Computed properties of RbMgScCl6 (P312)

RbMgScCl6 was derived from RbMgBiCl6 (P312) by replacing Bi by Sc.

We optimised the atoms and lattice with plane-wave r2SCAN in our DFT code, keeping the symmetry. We then ran the hybrid HSE06 (VASP) on the result. For comparison we relaxed it with PBEsol (our DFT code).

Computing times, on virtual CPUs of a shared AMD EPYC server
Method | k-points | One run
r2SCAN (our DFT code) | 5×5×4 | 43 s on 1 CPU
PBEsol (our DFT code) | 5×5×4 | 29 s on 1 CPU
r2SCAN+rVV10 (our DFT code) | 5×5×4 | 28 s on 1 CPU
TASK (VASP) | 5×5×4 | not given
HSE06 (VASP) | 3×3×2 | not given
DD-PBE0 (VASP) | 3×3×2 | not given
HSE06+BSE (VASP) | 4×4×4 | not given
One run is the wall time to compute the 9-atom cell from scratch, at fixed geometry with those k-points, plus any analysis of its bands, orbitals and charges, which differs between methods. One run of DD-PBE0 (VASP) leaves out the run for its permittivity. The time of a method with +BSE in its name includes its semilocal bands and screening, but not the run whose gap it borrows.

data_RbMgScCl6
_symmetry_space_group_name_H-M 'P312'
_symmetry_Int_Tables_number 149
_cell_length_a 6.506
_cell_length_b 6.506
_cell_length_c 7.335
_cell_angle_alpha 90
_cell_angle_beta 90
_cell_angle_gamma 120
loop_
_atom_site_label
_atom_site_fract_x
_atom_site_fract_y
_atom_site_fract_z
Mg1 0.6667 0.3333 0.5
Cl1 0.0012 0.3718 0.3056
Rb1 0 0 0
Sc1 0.3333 0.6667 0.5

Rb has 6 Cl at 3.29 Å; Mg has 6 Cl at 2.51 Å; Sc has 6 Cl at 2.50 Å.

At 0 K, r2SCAN finds no imaginary vibration at the zone centre.

Band gap (eV): r2SCAN gives 4.58, HSE06 gives 5.78, PBEsol gives 4.13
Formation energy (eV/atom): r2SCAN gives −2.347, PBEsol gives −2.106
Volume per atom (Å³): r2SCAN gives 29.87, PBEsol gives 29.25
Mean static permittivity: r2SCAN gives 5.8, PBEsol gives 6.3
Bulk modulus (GPa): PBEsol gives 18
Long-wavelength refractive index: r2SCAN gives 1.60, PBEsol gives 1.65

In r2SCAN the gap is nearly direct; the valence edge is mainly Cl p; the conduction edge is mainly Sc d. The hybrid DD-PBE0 in the program VASP disagrees on the band gap, giving 7.94 eV. Local-orbital optB88-vdW in the program SIESTA has no result, as it relaxes the parent to another structure. Local-orbital rev-vdW-DF2 in the program CP2K has no result, as it failed a test of convergence. Excitons were added by the Bethe-Salpeter equation (HSE06+BSE, in VASP), on PBEsol bands moved rigidly to the gap of HSE06. In tests, such excitons' binding energies lay up to 35% above those of published calculations. The ions are held still. In a polar crystal their screening weakens the real binding, at times severalfold if it is well under 1 eV. The equation's k-mesh and limited bands can put its refractive index 5% off, or 10% near the absorption edge. HSE06's gap is often 1 to 3 eV too narrow in a wide-gap crystal, and about 1 eV in a thin film, which puts the excitons too low by as much, and an index up to 15% too high. In HSE06+BSE, the lowest direct exciton's binding energy is 1.97 eV, the lowest bright exciton's energy is 4.06 eV and the mean refractive index at 589 nm is 1.80. The binding energy counts from the smallest direct gap, and that exciton is dark or weak.